Relaxed structures: Fe3CoPt4

Films of Fe3CoPt4 with (110) faces were cut to different thicknesses. Each has the bulk's composition, and bare surfaces. The in-plane lattice was held at the bulk's, and all atoms relaxed.

Fe3CoPt4 (P4/mmm), spin-polarized, relaxed in r2SCAN:
{"group": "P4/mmm", "cell": {"a": 2.715, "c": 14.948}, "sites": [["Co", "1b", 0, 0, 0.5], ["Fe", "1a", 0, 0, 0], ["Fe", "2g", 0, 0, 0.251], ["Pt", "2h", 0.5, 0.5, 0.1254], ["Pt", "2h", 0.5, 0.5, 0.3769]]}

The (110) surface of Fe3CoPt4 (P4/mmm), 3.8 Å film, spin-polarized, relaxed in r2SCAN:
16
Lattice="14.9472 0 0 0 3.8394 0 0 0 14.8929" pbc="T T F"
Pt 1.897 0 6.521
Pt 5.549 0 6.523
Pt 9.398 0 6.523
Pt 13.051 0 6.521
Fe 3.774 1.92 6.464
Fe 11.173 1.92 6.464
Fe 0 1.92 6.557
Co 7.474 1.92 6.612
Fe 0 0 8.335
Co 7.474 0 8.28
Fe 3.774 0 8.429
Fe 11.173 0 8.429
Pt 1.897 1.92 8.372
Pt 5.549 1.92 8.37
Pt 9.398 1.92 8.37
Pt 13.051 1.92 8.372

The (110) surface of Fe3CoPt4 (P4/mmm), 3.8 Å film, spin-polarized, relaxed in PBEsol:
16
Lattice="14.8486 0 0 0 3.7858 0 0 0 14.8929" pbc="T T F"
Pt 1.832 0 6.503
Pt 5.491 0 6.525
Pt 9.357 0 6.525
Pt 13.016 0 6.503
Fe 0 1.893 6.587
Fe 3.676 1.893 6.589
Fe 11.173 1.893 6.589
Co 7.424 1.893 6.767
Co 7.424 0 8.126
Fe 0 0 8.306
Fe 3.676 0 8.304
Fe 11.173 0 8.304
Pt 1.832 1.893 8.39
Pt 5.491 1.893 8.368
Pt 9.357 1.893 8.368
Pt 13.016 1.893 8.39

The (110) surface of Fe3CoPt4 (P4/mmm), 5.7 Å film, spin-polarized, relaxed in r2SCAN:
24
Lattice="14.9472 0 0 0 3.8394 0 0 0 16.7857" pbc="T T F"
Fe 0 1.92 6.246
Pt 1.821 0 6.485
Pt 5.593 0 6.521
Pt 9.354 0 6.521
Pt 13.126 0 6.485
Fe 3.674 1.92 6.565
Co 7.474 1.92 6.592
Fe 11.273 1.92 6.565
Fe 0 0 8.393
Fe 3.693 0 8.393
Co 7.474 0 8.393
Fe 11.255 0 8.393
Pt 1.7 1.92 8.393
Pt 5.568 1.92 8.393
Pt 9.38 1.92 8.393
Pt 13.247 1.92 8.393
Fe 3.674 1.92 10.221
Co 7.474 1.92 10.194
Fe 11.273 1.92 10.221
Pt 1.821 0 10.301
Pt 5.593 0 10.265
Pt 9.354 0 10.265
Pt 13.126 0 10.301
Fe 0 1.92 10.54

The (110) surface of Fe3CoPt4 (P4/mmm), 5.7 Å film, spin-polarized, relaxed in PBEsol:
24
Lattice="14.8486 0 0 0 3.7858 0 0 0 16.7857" pbc="T T F"
Pt 1.856 0 6.52
Pt 5.58 0 6.543
Pt 9.269 0 6.543
Pt 12.993 0 6.52
Fe 3.732 1.893 6.547
Fe 11.117 1.893 6.547
Fe 0 1.893 6.562
Co 7.424 1.893 6.59
Fe 0 0 8.393
Fe 3.716 0 8.393
Co 7.424 0 8.393
Fe 11.133 0 8.393
Pt 1.868 1.893 8.393
Pt 5.59 1.893 8.393
Pt 9.259 1.893 8.393
Pt 12.98 1.893 8.393
Pt 5.58 0 10.243
Pt 9.269 0 10.243
Fe 0 1.893 10.224
Fe 3.732 1.893 10.239
Co 7.424 1.893 10.196
Fe 11.117 1.893 10.239
Pt 1.856 0 10.266
Pt 12.993 0 10.266

The (110) surface of Fe3CoPt4 (P4/mmm), 7.6 Å film, spin-polarized, relaxed in r2SCAN:
32
Lattice="14.9472 0 0 0 3.8394 0 0 0 18.6786" pbc="T T F"
Pt 1.854 0 6.478
Pt 5.594 0 6.504
Pt 9.354 0 6.504
Pt 13.093 0 6.478
Fe 0 1.92 6.508
Fe 3.797 1.92 6.458
Fe 11.15 1.92 6.458
Co 7.474 1.92 6.576
Co 7.474 0 8.334
Fe 0 0 8.361
Fe 3.74 0 8.352
Fe 11.207 0 8.352
Pt 1.886 1.92 8.37
Pt 5.606 1.92 8.384
Pt 9.341 1.92 8.384
Pt 13.061 1.92 8.37
Pt 1.886 0 10.309
Pt 5.606 0 10.294
Pt 9.341 0 10.294
Pt 13.061 0 10.309
Fe 0 1.92 10.317
Fe 3.74 1.92 10.327
Co 7.474 1.92 10.345
Fe 11.207 1.92 10.327
Co 7.474 0 12.103
Fe 0 0 12.171
Fe 3.797 0 12.221
Fe 11.15 0 12.221
Pt 1.854 1.92 12.201
Pt 5.594 1.92 12.174
Pt 9.354 1.92 12.174
Pt 13.093 1.92 12.201

The (110) surface of Fe3CoPt4 (P4/mmm), 7.6 Å film, spin-polarized, relaxed in PBEsol:
32
Lattice="14.8486 0 0 0 3.7858 0 0 0 18.6786" pbc="T T F"
Pt 1.863 0 6.513
Pt 5.568 0 6.545
Pt 9.281 0 6.545
Pt 12.985 0 6.513
Fe 0 1.893 6.559
Fe 3.728 1.893 6.571
Co 7.424 1.893 6.633
Fe 11.12 1.893 6.571
Co 7.424 0 8.285
Fe 0 0 8.354
Fe 3.712 0 8.365
Fe 11.137 0 8.365
Pt 1.857 1.893 8.392
Pt 5.584 1.893 8.406
Pt 9.265 1.893 8.406
Pt 12.991 1.893 8.392
Pt 1.857 0 10.286
Pt 5.584 0 10.273
Pt 9.265 0 10.273
Pt 12.991 0 10.286
Fe 0 1.893 10.324
Fe 3.712 1.893 10.314
Fe 11.137 1.893 10.314
Co 7.424 1.893 10.394
Co 7.424 0 12.045
Fe 0 0 12.12
Fe 3.728 0 12.108
Fe 11.12 0 12.108
Pt 5.568 1.893 12.134
Pt 9.281 1.893 12.134
Pt 1.863 1.893 12.166
Pt 12.985 1.893 12.166

The (110) surface of Fe3CoPt4 (P4/mmm), 9.5 Å film, spin-polarized, relaxed in r2SCAN:
40
Lattice="14.9472 0 0 0 3.8394 0 0 0 20.5715" pbc="T T F"
Pt 1.863 0 6.454
Pt 5.621 0 6.501
Pt 9.326 0 6.501
Pt 13.084 0 6.454
Fe 0 1.92 6.482
Fe 3.793 1.92 6.475
Fe 11.154 1.92 6.475
Co 7.474 1.92 6.551
Fe 0 0 8.319
Fe 3.739 0 8.318
Fe 11.208 0 8.318
Co 7.474 0 8.383
Pt 1.872 1.92 8.355
Pt 5.62 1.92 8.38
Pt 9.327 1.92 8.38
Pt 13.076 1.92 8.355
Pt 1.872 0 10.286
Pt 5.611 0 10.286
Pt 9.336 0 10.286
Pt 13.076 0 10.286
Fe 0 1.92 10.286
Fe 3.738 1.92 10.286
Co 7.474 1.92 10.286
Fe 11.209 1.92 10.286
Co 7.474 0 12.189
Pt 1.872 1.92 12.217
Pt 5.62 1.92 12.191
Pt 9.327 1.92 12.191
Pt 13.076 1.92 12.217
Fe 0 0 12.252
Fe 3.739 0 12.253
Fe 11.208 0 12.253
Co 7.474 1.92 14.021
Pt 1.863 0 14.117
Pt 5.621 0 14.071
Pt 9.326 0 14.071
Pt 13.084 0 14.117
Fe 0 1.92 14.089
Fe 3.793 1.92 14.097
Fe 11.154 1.92 14.097

The (110) surface of Fe3CoPt4 (P4/mmm), 9.5 Å film, spin-polarized, relaxed in PBEsol:
40
Lattice="14.8486 0 0 0 3.7858 0 0 0 20.5715" pbc="T T F"
Pt 1.867 0 6.516
Pt 12.981 0 6.516
Pt 5.589 0 6.55
Pt 9.259 0 6.55
Fe 0 1.893 6.571
Fe 3.738 1.893 6.573
Co 7.424 1.893 6.641
Fe 11.111 1.893 6.573
Fe 0 0 8.344
Co 7.424 0 8.343
Fe 3.719 0 8.361
Fe 11.129 0 8.361
Pt 1.863 1.893 8.393
Pt 5.581 1.893 8.417
Pt 9.268 1.893 8.417
Pt 12.985 1.893 8.393
Pt 1.86 0 10.286
Pt 5.596 0 10.286
Pt 9.253 0 10.286
Pt 12.989 0 10.286
Fe 0 1.893 10.286
Fe 3.717 1.893 10.286
Co 7.424 1.893 10.286
Fe 11.132 1.893 10.286
Fe 0 0 12.228
Fe 3.719 0 12.211
Co 7.424 0 12.228
Fe 11.129 0 12.211
Pt 1.863 1.893 12.178
Pt 5.581 1.893 12.155
Pt 9.268 1.893 12.155
Pt 12.985 1.893 12.178
Co 7.424 1.893 13.931
Pt 5.589 0 14.021
Pt 9.259 0 14.021
Fe 0 1.893 14.001
Fe 3.738 1.893 13.999
Fe 11.111 1.893 13.999
Pt 1.867 0 14.056
Pt 12.981 0 14.056
